SrMgF4 (I41/a)

This crystal was modelled from SrZnF4 (I41/a) by replacing Zn by Mg.

The geometry is from PBEsol (GPAW, 600 eV cutoff) under symmetry constraints. Single-point runs followed with the hybrid HSE06 (VASP) and r2SCAN (Quantum ESPRESSO). Values from the machine-learned potential SevenNet-l3i5 follow a separate relaxation.

Computing times, on virtual CPUs of a shared AMD EPYC server
Method | k-points | One run
PBEsol (GPAW) | 7×7×7 | 3.3 min on 6 CPUs
r2SCAN (Quantum ESPRESSO) | 7×7×7 | not given
HSE06 (VASP) | 4×4×4 | not given
SevenNet-l3i5 | n/a | under 1 s on 1 CPU
One run is the wall time to compute the 12-atom cell from scratch, at fixed geometry with those k-points, plus any analysis of its bands, orbitals and charges, which differs between methods.

{"space_group": "I41/a (No. 88, origin choice 1)", "abc_angstrom": [5.421, 5.421, 11.462], "angles": [90, 90, 90], "sites": [["F", "16f", 0.2531, 0.3297, 0.0873], ["Mg", "4b", 0, 0, 0.5], ["Sr", "4a", 0, 0, 0]]}

Sr has 8 F at 2.47 to 2.49 Å; Mg has 4 F at 1.91 Å.

Band gap (eV): PBEsol gives 6.71, HSE06 gives 9.04, r2SCAN gives 7.65
Formation energy (eV/atom): PBEsol gives −3.674, SevenNet-l3i5 gives −3.733
Volume per atom (Å³): PBEsol gives 14.04, SevenNet-l3i5 gives 14.76
Bulk modulus (GPa): SevenNet-l3i5 gives 59

In PBEsol the gap is nearly direct; the valence edge is mainly F p; the conduction edge is mainly F s, Mg s and Sr s.

At 0 K, SevenNet-l3i5 finds no imaginary vibration at the zone centre.